Crystal record: HHgOF (Pnma)

HHgOF was derived from HZnOF (Pnma) by replacing Zn by Hg.

We optimised the atoms and lattice with plane-wave HSE06 in our DFT code, keeping the symmetry. We then ran TPSS (VASP) on the result. For comparison we relaxed it with r2SCAN (our DFT code) and the machine-learned potential SevenNet-l3i5.

Computing times, on virtual CPUs of a shared AMD EPYC server
Method | k-points | One run
HSE06 (our DFT code) | 2×8×5 | 38 s on 4 CPUs
r2SCAN (our DFT code) | 2×8×5 | 49 s on 1 CPU
TPSS (VASP) | 2×8×5 | not given
rMGGAC (VASP) | 2×8×5 | not given
DD-RSH-CAM (our DFT code) | 1×4×3 | 59 s on 1 CPU
SevenNet-l3i5 | n/a | under 1 s on 1 CPU
One run is the wall time to compute the 16-atom cell from scratch, at fixed geometry with those k-points, plus any analysis of its bands, orbitals and charges, which differs between methods. One run of DD-RSH-CAM (our DFT code) leaves out the run for its permittivity.

A machine-learned potential finds that this structure, once disturbed, distorts and gains at least 19 meV per atom. Spin-orbit coupling is left out of the properties listed below, though the crystal holds Hg.

The crystal is orthorhombic, Pnma (No. 62), with a = 11.996 Å, b = 3.606 Å, c = 4.960 Å. Its sites are H 4c (0.3939, 1/4, 0.147); O 4c (0.4260, 1/4, 0.328); F 4c (0.1804, 3/4, 0.349); Hg 4c (0.1287, 1/4, 0.056). Hg has 3 F at 2.40 to 2.51 and 3 O at 2.23 to 2.50 Å.

Band gap (eV): HSE06 gives 1.93, r2SCAN gives 0.80, TPSS gives 0.67
Formation energy (eV/atom): HSE06 gives −1.010, r2SCAN gives −1.062, SevenNet-l3i5 gives −0.997
Volume per atom (Å³): HSE06 gives 13.41, r2SCAN gives 13.10, SevenNet-l3i5 gives 13.97
Harmonic-mean electron mass (m_e): r2SCAN gives 0.410, TPSS gives 0.450
Harmonic-mean hole mass (m_e): r2SCAN gives 1.45, TPSS gives 1.45
Highest TO phonon at Γ (cm⁻¹): HSE06 gives 3513, r2SCAN gives 3461, SevenNet-l3i5 gives 3254

In HSE06 the gap is direct. The hybrid DD-RSH-CAM in our DFT code disagrees on the band gap, giving 3.70 eV.

At 0 K, HSE06 finds it unstable, with imaginary vibration at the zone centre (down to 107i cm⁻¹).